Relaxed structures: Cd3ZnSe3Te

In Cd3ZnSe3Te, one Te atom in 4 was replaced by Cl or As. All runs used one cell of 32 atoms, in which the atoms and the lattice relaxed.

Cd3ZnSe3Te (R3m), relaxed in r2SCAN (VASP):
{"group": "R3m", "cell": {"a": 8.644, "c": 10.655}, "sites": [["Cd", "9b", 0.172, 0.3439, 0.3373], ["Se", "9b", 0.1748, 0.3497, 0.5868], ["Te", "3a", 0, 0, 0.2374], ["Zn", "3a", 0, 0, 0.9902]]}

Cl substituting for Te in Cd3ZnSe3Te (R3m), 1 in 4, relaxed in r2SCAN (VASP):
{"group": "R3m", "cell": {"a": 17.271, "c": 10.671}, "sites": [["Cd", "9b", 0.0804, 0.1608, 0.675], ["Cd", "9b", 0.1723, 0.0861, 0.3376], ["Cd", "18c", 0.0064, 0.2554, 0.0022], ["Cl", "3a", 0, 0, 0.2354], ["Se", "9b", 0.0791, 0.1582, 0.9255], ["Se", "9b", 0.1728, 0.0864, 0.586], ["Se", "18c", 0.0092, 0.2516, 0.2518], ["Te", "9b", 0.0005, 0.5003, 0.2378], ["Zn", "3a", 0, 0, 0.9849], ["Zn", "9b", 0.1673, 0.3346, 0.3233]]}

Cl substituting for Te in Cd3ZnSe3Te (R3m), 1 in 4, relaxed in PBEsol (Quantum ESPRESSO):
{"group": "R3m", "cell": {"a": 17.137, "c": 10.585}, "sites": [["Cd", "9b", 0.0803, 0.1606, 0.6753], ["Cd", "9b", 0.1722, 0.0861, 0.3374], ["Cd", "18c", 0.0065, 0.2555, 0.0021], ["Cl", "3a", 0, 0, 0.2349], ["Se", "9b", 0.0793, 0.1585, 0.9255], ["Se", "9b", 0.1724, 0.0862, 0.586], ["Se", "18c", 0.009, 0.2516, 0.2516], ["Te", "9b", 0.0006, 0.5003, 0.2379], ["Zn", "3a", 0, 0, 0.9879], ["Zn", "9b", 0.1674, 0.3347, 0.323]]}

As substituting for Te in Cd3ZnSe3Te (R3m), 1 in 4, relaxed in r2SCAN (VASP):
{"group": "R3m", "cell": {"a": 17.196, "c": 10.611}, "sites": [["As", "3a", 0, 0, 0.2343], ["Cd", "9b", 0.0801, 0.1603, 0.6715], ["Cd", "9b", 0.1588, 0.0794, 0.3315], ["Cd", "18c", 0.0068, 0.2536, 0.0046], ["Se", "9b", 0.0787, 0.1574, 0.9215], ["Se", "9b", 0.1743, 0.0872, 0.5834], ["Se", "18c", 0.0078, 0.2523, 0.2542], ["Te", "9b", 0.1668, 0.3336, 0.5712], ["Zn", "3a", 0, 0, 0.0079], ["Zn", "9b", 0.1669, 0.3338, 0.3225]]}

As substituting for Te in Cd3ZnSe3Te (R3m), 1 in 4, relaxed in PBEsol (Quantum ESPRESSO):
{"group": "R3m", "cell": {"a": 17.066, "c": 10.528}, "sites": [["As", "3a", 0, 0, 0.2347], ["Cd", "9b", 0.0801, 0.1602, 0.6717], ["Cd", "9b", 0.1591, 0.0795, 0.3317], ["Cd", "18c", 0.0068, 0.2536, 0.0047], ["Se", "9b", 0.0788, 0.1576, 0.9216], ["Se", "9b", 0.1739, 0.087, 0.5833], ["Se", "18c", 0.0075, 0.2521, 0.2543], ["Te", "9b", 0.1668, 0.3335, 0.5711], ["Zn", "3a", 0, 0, 0.0072], ["Zn", "9b", 0.1669, 0.3339, 0.3217]]}
